Relaxed structures: Pt3PdSi4

A uniaxial stress strained Pt3PdSi4 along [100]. Positive strain is tensile. Indices refer to the conventional cell of the ordered crystal (Pm). The atoms and the rest of the lattice relaxed, so that the only stress is the imposed one.

Pt3PdSi4 (Pm), -2% uniaxial strain along [100], relaxed in PBE (VASP):
{"group": "Pm", "cell": {"a": 5.534, "b": 3.625, "c": 6.053, "beta": 90.11}, "sites": [["Pd", "1a", 0.4993, 0, 0.6929], ["Pt", "1a", 0.9989, 0, 0.8043], ["Pt", "1b", 0.0004, 0.5, 0.1923], ["Pt", "1b", 0.5014, 0.5, 0.3106], ["Si", "1a", 0.1791, 0, 0.4169], ["Si", "1a", 0.6775, 0, 0.0821], ["Si", "1b", 0.3191, 0.5, 0.9183], ["Si", "1b", 0.8241, 0.5, 0.5825]]}

Pt3PdSi4 (Pm), -1% uniaxial strain along [100], relaxed in PBE (VASP):
{"group": "Pm", "cell": {"a": 5.591, "b": 3.607, "c": 6.044, "beta": 90.1}, "sites": [["Pd", "1a", 0.4987, 0, 0.6935], ["Pt", "1a", 0.9982, 0, 0.8038], ["Pt", "1b", 0.0009, 0.5, 0.1926], ["Pt", "1b", 0.5021, 0.5, 0.3103], ["Si", "1a", 0.1796, 0, 0.4176], ["Si", "1a", 0.6781, 0, 0.0815], ["Si", "1b", 0.3185, 0.5, 0.9192], ["Si", "1b", 0.8238, 0.5, 0.5815]]}

Pt3PdSi4 (Pm), +1% uniaxial strain along [100], relaxed in PBE (VASP):
{"group": "Pm", "cell": {"a": 5.704, "b": 3.577, "c": 6.019, "beta": 90.09}, "sites": [["Pd", "1a", 0.4972, 0, 0.6946], ["Pt", "1a", 0.9967, 0, 0.8028], ["Pt", "1b", 0.0021, 0.5, 0.1931], ["Pt", "1b", 0.5037, 0.5, 0.3098], ["Si", "1a", 0.1804, 0, 0.4188], ["Si", "1a", 0.679, 0, 0.0805], ["Si", "1b", 0.3176, 0.5, 0.9209], ["Si", "1b", 0.8233, 0.5, 0.5796]]}

Pt3PdSi4 (Pm), +2% uniaxial strain along [100], relaxed in PBE (VASP):
{"group": "Pm", "cell": {"a": 5.76, "b": 3.563, "c": 6.008, "beta": 90.08}, "sites": [["Pd", "1a", 0.4964, 0, 0.6952], ["Pt", "1a", 0.9959, 0, 0.8024], ["Pt", "1b", 0.0027, 0.5, 0.1932], ["Pt", "1b", 0.5045, 0.5, 0.3096], ["Si", "1a", 0.1807, 0, 0.4194], ["Si", "1a", 0.6794, 0, 0.0801], ["Si", "1b", 0.3172, 0.5, 0.9217], ["Si", "1b", 0.8232, 0.5, 0.5786]]}

Pt3PdSi4 (Pm), +2% uniaxial strain along [100], other dimensions held, relaxed in PBE (VASP):
{"group": "Pm", "cell": {"a": 5.76, "b": 3.592, "c": 6.031, "beta": 90.1}, "sites": [["Pd", "1a", 0.4951, 0, 0.6954], ["Pt", "1a", 0.9947, 0, 0.802], ["Pt", "1b", 0.004, 0.5, 0.1937], ["Pt", "1b", 0.506, 0.5, 0.309], ["Si", "1a", 0.181, 0, 0.4186], ["Si", "1a", 0.6799, 0, 0.0808], ["Si", "1b", 0.3164, 0.5, 0.921], ["Si", "1b", 0.823, 0.5, 0.5794]]}
